Relaxed structures: Ru5Rh3

In Ru5Rh3, every Rh atom was replaced by Cu, Ag or Pt. Each began in the structure of Ru5Rh3, and the atoms and the lattice relaxed within its symmetry.

Ru5Rh3 (Amm2), relaxed in PBEsol (our DFT code):
{"group": "Amm2", "cell": {"a": 4.264, "b": 5.378, "c": 9.333}, "sites": [["Rh", "2a", 0, 0, 0.1672], ["Rh", "2a", 0, 0, 0.6671], ["Rh", "2b", 0.5, 0, 0.3329], ["Ru", "2b", 0.5, 0, 0.8332], ["Ru", "4d", 0, 0.2498, 0.9173], ["Ru", "4e", 0.5, 0.2498, 0.5825]]}

Ru5Rh3 (Amm2), relaxed in BEEF-vdW (VASP):
{"group": "Amm2", "cell": {"a": 4.331, "b": 5.463, "c": 9.479}, "sites": [["Rh", "2a", 0, 0, 0.1671], ["Rh", "2a", 0, 0, 0.6672], ["Rh", "2b", 0.5, 0, 0.3329], ["Ru", "2b", 0.5, 0, 0.8334], ["Ru", "4d", 0, 0.2497, 0.9175], ["Ru", "4e", 0.5, 0.2497, 0.5822]]}

Ru5Rh3 (Amm2), relaxed in r2SCAN+SOC (our DFT code):
{"group": "Amm2", "cell": {"a": 4.28, "b": 5.405, "c": 9.382}, "sites": [["Rh", "2a", 0, 0, 0.1673], ["Rh", "2a", 0, 0, 0.6672], ["Rh", "2b", 0.5, 0, 0.3328], ["Ru", "2b", 0.5, 0, 0.8332], ["Ru", "4d", 0, 0.2499, 0.9175], ["Ru", "4e", 0.5, 0.2498, 0.5824]]}

Ru5Rh3 (Amm2), relaxed in HSEsol (our DFT code):
{"group": "Amm2", "cell": {"a": 4.217, "b": 5.333, "c": 9.257}, "sites": [["Rh", "2a", 0, 0, 0.1675], ["Rh", "2a", 0, 0, 0.6672], ["Rh", "2b", 0.5, 0, 0.3329], ["Ru", "2b", 0.5, 0, 0.8327], ["Ru", "4d", 0, 0.25, 0.4176], ["Ru", "4e", 0.5, 0.2497, 0.5822]]}

Ru5Rh3 (Amm2), relaxed in HSE06 (our DFT code):
{"group": "Amm2", "cell": {"a": 4.244, "b": 5.369, "c": 9.319}, "sites": [["Rh", "2a", 0, 0, 0.1675], ["Rh", "2a", 0, 0, 0.6673], ["Rh", "2b", 0.5, 0, 0.3329], ["Ru", "2b", 0.5, 0, 0.8328], ["Ru", "4d", 0, 0.25, 0.4176], ["Ru", "4e", 0.5, 0.2497, 0.5821]]}

Ru5Cu3 (Amm2), relaxed in PBEsol (our DFT code):
{"group": "Amm2", "cell": {"a": 4.254, "b": 5.245, "c": 9.148}, "sites": [["Cu", "2a", 0, 0, 0.171], ["Cu", "2a", 0, 0, 0.6752], ["Cu", "2b", 0.5, 0, 0.3223], ["Ru", "2b", 0.5, 0, 0.8251], ["Ru", "4d", 0, 0.2354, 0.4253], ["Ru", "4e", 0.5, 0.2463, 0.5779]]}

Ru5Cu3 (Amm2), relaxed in r2SCAN+SOC (our DFT code):
{"group": "Amm2", "cell": {"a": 4.271, "b": 5.271, "c": 9.196}, "sites": [["Cu", "2a", 0, 0, 0.1707], ["Cu", "2a", 0, 0, 0.6767], ["Cu", "2b", 0.5, 0, 0.3205], ["Ru", "2b", 0.5, 0, 0.8251], ["Ru", "4d", 0, 0.2331, 0.4262], ["Ru", "4e", 0.5, 0.2446, 0.5773]]}

Ru5Cu3 (Amm2), relaxed in HSE06 (our DFT code):
{"group": "Amm2", "cell": {"a": 4.296, "b": 5.251, "c": 9.235}, "sites": [["Cu", "2a", 0, 0, 0.1656], ["Cu", "2a", 0, 0, 0.6874], ["Cu", "2b", 0.5, 0, 0.3095], ["Ru", "2b", 0.5, 0, 0.8354], ["Ru", "4d", 0, 0.2209, 0.4296], ["Ru", "4e", 0.5, 0.2241, 0.5714]]}

Ru5Ag3 (Amm2), relaxed in PBEsol (our DFT code):
{"group": "Amm2", "cell": {"a": 4.42, "b": 5.428, "c": 9.866}, "sites": [["Ag", "2a", 0, 0, 0.1589], ["Ag", "2a", 0, 0, 0.6939], ["Ag", "2b", 0.5, 0, 0.3054], ["Ru", "2b", 0.5, 0, 0.8528], ["Ru", "4d", 0, 0.2203, 0.4321], ["Ru", "4e", 0.5, 0.218, 0.5624]]}

Ru5Ag3 (Amm2), relaxed in r2SCAN+SOC (our DFT code):
{"group": "Amm2", "cell": {"a": 4.441, "b": 5.474, "c": 10.015}, "sites": [["Ag", "2a", 0, 0, 0.1573], ["Ag", "2a", 0, 0, 0.6975], ["Ag", "2b", 0.5, 0, 0.3009], ["Ru", "2b", 0.5, 0, 0.8569], ["Ru", "4d", 0, 0.2161, 0.4337], ["Ru", "4e", 0.5, 0.214, 0.56]]}

Ru5Ag3 (Amm2), relaxed in HSE06 (our DFT code):
{"group": "Amm2", "cell": {"a": 4.421, "b": 5.471, "c": 10.074}, "sites": [["Ag", "2a", 0, 0, 0.155], ["Ag", "2a", 0, 0, 0.7004], ["Ag", "2b", 0.5, 0, 0.2971], ["Ru", "2b", 0.5, 0, 0.8632], ["Ru", "4d", 0, 0.2105, 0.4353], ["Ru", "4e", 0.5, 0.2099, 0.5569]]}

Ru5Pt3 (Amm2), relaxed in PBEsol (our DFT code):
{"group": "Amm2", "cell": {"a": 4.347, "b": 5.452, "c": 9.42}, "sites": [["Pt", "2a", 0, 0, 0.1656], ["Pt", "2a", 0, 0, 0.6694], ["Pt", "2b", 0.5, 0, 0.3342], ["Ru", "2b", 0.5, 0, 0.8339], ["Ru", "4d", 0, 0.2485, 0.9177], ["Ru", "4e", 0.5, 0.248, 0.5807]]}

Ru5Pt3 (Amm2), relaxed in BEEF-vdW (VASP):
{"group": "Amm2", "cell": {"a": 4.412, "b": 5.544, "c": 9.567}, "sites": [["Pt", "2a", 0, 0, 0.1654], ["Pt", "2a", 0, 0, 0.6695], ["Pt", "2b", 0.5, 0, 0.3342], ["Ru", "2b", 0.5, 0, 0.8341], ["Ru", "4d", 0, 0.2486, 0.9179], ["Ru", "4e", 0.5, 0.2479, 0.5805]]}

Ru5Pt3 (Amm2), relaxed in r2SCAN+SOC (our DFT code):
{"group": "Amm2", "cell": {"a": 4.365, "b": 5.483, "c": 9.461}, "sites": [["Pt", "2a", 0, 0, 0.1654], ["Pt", "2a", 0, 0, 0.6695], ["Pt", "2b", 0.5, 0, 0.3341], ["Ru", "2b", 0.5, 0, 0.8341], ["Ru", "4d", 0, 0.2489, 0.9178], ["Ru", "4e", 0.5, 0.2478, 0.5807]]}

Ru5Pt3 (Amm2), relaxed in HSEsol (our DFT code):
{"group": "Amm2", "cell": {"a": 4.295, "b": 5.436, "c": 9.339}, "sites": [["Pt", "2a", 0, 0, 0.1647], ["Pt", "2a", 0, 0, 0.6708], ["Pt", "2b", 0.5, 0, 0.3336], ["Ru", "2b", 0.5, 0, 0.8346], ["Ru", "4d", 0, 0.249, 0.9177], ["Ru", "4e", 0.5, 0.2459, 0.5805]]}

Ru5Pt3 (Amm2), relaxed in HSE06 (our DFT code):
{"group": "Amm2", "cell": {"a": 4.321, "b": 5.477, "c": 9.4}, "sites": [["Pt", "2a", 0, 0, 0.1645], ["Pt", "2a", 0, 0, 0.671], ["Pt", "2b", 0.5, 0, 0.3336], ["Ru", "2b", 0.5, 0, 0.8348], ["Ru", "4d", 0, 0.2491, 0.9178], ["Ru", "4e", 0.5, 0.2455, 0.5803]]}

Ru5Ag3 (Amm2), held on the lattice of Ru5Rh3, relaxed in r2SCAN (our DFT code):
{"group": "Amm2", "cell": {"a": 4.28, "b": 5.405, "c": 9.38}, "sites": [["Ag", "2a", 0, 0, 0.1588], ["Ag", "2a", 0, 0, 0.6896], ["Ag", "2b", 0.5, 0, 0.3095], ["Ru", "2b", 0.5, 0, 0.8488], ["Ru", "4d", 0, 0.2237, 0.4288], ["Ru", "4e", 0.5, 0.2207, 0.5678]]}

Ru5Ag3 (Amm2), held on the lattice of Ru5Rh3, relaxed in PBEsol (our DFT code):
{"group": "Amm2", "cell": {"a": 4.264, "b": 5.378, "c": 9.333}, "sites": [["Ag", "2a", 0, 0, 0.1609], ["Ag", "2a", 0, 0, 0.686], ["Ag", "2b", 0.5, 0, 0.3141], ["Ru", "2b", 0.5, 0, 0.8447], ["Ru", "4d", 0, 0.2287, 0.4277], ["Ru", "4e", 0.5, 0.2265, 0.5694]]}

Ru5Ag3 (Amm2), held on the lattice of Ru5Rh3, relaxed in r2SCAN+SOC (our DFT code):
{"group": "Amm2", "cell": {"a": 4.281, "b": 5.405, "c": 9.382}, "sites": [["Ag", "2a", 0, 0, 0.1588], ["Ag", "2a", 0, 0, 0.6896], ["Ag", "2b", 0.5, 0, 0.3096], ["Ru", "2b", 0.5, 0, 0.8488], ["Ru", "4d", 0, 0.2237, 0.4287], ["Ru", "4e", 0.5, 0.2208, 0.5678]]}

Ru5Ag3 (Amm2), held on the lattice of Ru5Rh3, relaxed in HSE06 (our DFT code):
{"group": "Amm2", "cell": {"a": 4.245, "b": 5.368, "c": 9.318}, "sites": [["Ag", "2a", 0, 0, 0.1567], ["Ag", "2a", 0, 0, 0.6922], ["Ag", "2b", 0.5, 0, 0.3067], ["Ru", "2b", 0.5, 0, 0.8512], ["Ru", "4d", 0, 0.2187, 0.4298], ["Ru", "4e", 0.5, 0.2166, 0.5668]]}
